Computed properties of Ba7Y3S2 (Cmmm)

This crystal was modelled from Ba7In3O2 (Cmmm) by replacing In by Y, then replacing O by S.

Method
The geometry is from PBEsol (our DFT code, 420 eV cutoff) under symmetry constraints. Single-point runs followed with the hybrid HSE06 (our DFT code). Values from the machine-learned potential MACE-MPA-0 follow a separate relaxation.

Computing times, on virtual CPUs of a shared Intel Xeon server
Method | k-points | One run
PBEsol (our DFT code) | 6×6×6 | 4.4 min on 1 CPU
r2SCAN (VASP) | 6×6×6 | not given
MS-B86bl (VASP) | 6×6×6 | not given
HSE06 (our DFT code) | 6×6×6 | 2.1 min on 16 CPUs
HSEsol (our DFT code) | 6×6×6 | 2.2 min on 16 CPUs
MACE-MPA-0 | n/a | under 1 s on 1 CPU
One run is the wall time to compute the 12-atom cell from scratch, at fixed geometry with those k-points, plus any analysis of its bands, orbitals and charges, which differs between methods.

The formation energy's elemental references include the S8 molecule. HSE06 tends to make a metal's bands too wide and its moments too large, so a GGA is often nearer to measurement. The density of states is a broadened average over interpolated bands, and can be 20% or more from the value at the Fermi level itself.

Properties
Formation energy (eV/atom): PBEsol gives −0.411, MACE-MPA-0 gives −0.382
Volume per atom (Å³): PBEsol gives 43.81, MACE-MPA-0 gives 46.88
Bulk modulus (GPa): PBEsol gives 20, MACE-MPA-0 gives 18
Density of states within 0.4 eV of E_F (states/eV per atom): PBEsol gives 1.71, HSE06 gives 1.27
Shear modulus (GPa): PBEsol gives 11, MACE-MPA-0 gives 10
Debye temperature from elasticity (K): PBEsol gives 155, MACE-MPA-0 gives 148

It has no band gap in PBEsol. It has none in HSE06 or HSEsol either.

Stability
At 0 K, PBEsol finds no imaginary vibration at the zone centre, though MACE-MPA-0 finds a vibration that is very soft or unstable.

Structure
data_Ba7Y3S2
_symmetry_space_group_name_H-M 'Cmmm'
_symmetry_Int_Tables_number 65
_cell_length_a 6.03
_cell_length_b 28.668
_cell_length_c 6.083
_cell_angle_alpha 90
_cell_angle_beta 90
_cell_angle_gamma 90
loop_
_atom_site_label
_atom_site_fract_x
_atom_site_fract_y
_atom_site_fract_z
S1 0 0.1055 0
Y1 0 0.5 0.5
Y2 0 0.2864 0.5
Ba1 0 0 0
Ba2 0 0.2106 0
Ba3 0 0.395 0
Ba4 0 0.1096 0.5